Crystal record: Be2Mg5ZnS8 (C2)

This crystal was modelled from BeZn3S4 (I-42m) by replacing 83.3% of the Zn by Mg in an ordered pattern.

Method
The geometry is from HSE06 (VASP, 450 eV cutoff) under symmetry constraints. Values from r2SCAN (VASP) and the machine-learned potential MACE-MPA-0 follow a separate relaxation.

Computing times, on virtual CPUs of a shared Intel Xeon server
Method | k-points | One run
HSE06 (VASP) | 3×3×2 | 4.1 min on 8 CPUs
r2SCAN (VASP) | 5×5×4 | 4.8 min on 8 CPUs
M05 (VASP) | 3×3×2 | 3.6 min on 12 CPUs
MACE-MPA-0 | n/a | under 1 s on 1 CPU
One run is the wall time to compute the 16-atom cell from scratch, at fixed geometry with those k-points, plus any analysis of its bands, orbitals and charges, which differs between methods. Semilocal runs correct the energies, forces and stresses of HSE06 (VASP) for a coarse k-mesh, and a single run's time leaves them out.

The formation energy's elemental references include the S8 molecule. The HSE06 k-mesh is coarse, which can put its gap about 0.05 eV off.

Properties
Band gap (eV): HSE06 gives 4.46, r2SCAN gives 3.90
Formation energy (eV/atom): HSE06 gives −1.342, r2SCAN gives −1.427, MACE-MPA-0 gives −1.218
Volume per atom (Å³): HSE06 gives 19.93, r2SCAN gives 19.92, MACE-MPA-0 gives 20.29
Bulk modulus (GPa): MACE-MPA-0 gives 62

In HSE06 the gap is direct in this ordered cell; the valence edge is mainly S p; the conduction edge is mainly Be p, Mg p and S s. M05 typically makes a semiconductor's gap 0.8 eV too wide. The hybrid M05 in the program VASP disagrees on the band gap, giving 5.76 eV.

Stability
At 0 K, MACE-MPA-0 finds no imaginary vibration in a supercell of 64 atoms.

Structure
The crystal is monoclinic, C2 (No. 5), with a = 7.712 Å, b = 10.719 Å, c = 7.714 Å, β = 90.0°. Its sites are Be 4c (0.249, 0.2500, 0.748); S 4c (0.024, 0.3651, 0.750), 4c (0.025, 0.8669, 0.256), 4c (0.244, 0.1312, 0.525), 4c (0.249, 0.6368, 0.024); Mg 4c (0.250, 1/4, 0.253), 2b (0, 0.4999, 1/2), 2a (0, 0.0002, 0), 2a (0, 0.5005, 0); Zn 2b (0, 0.9993, 1/2).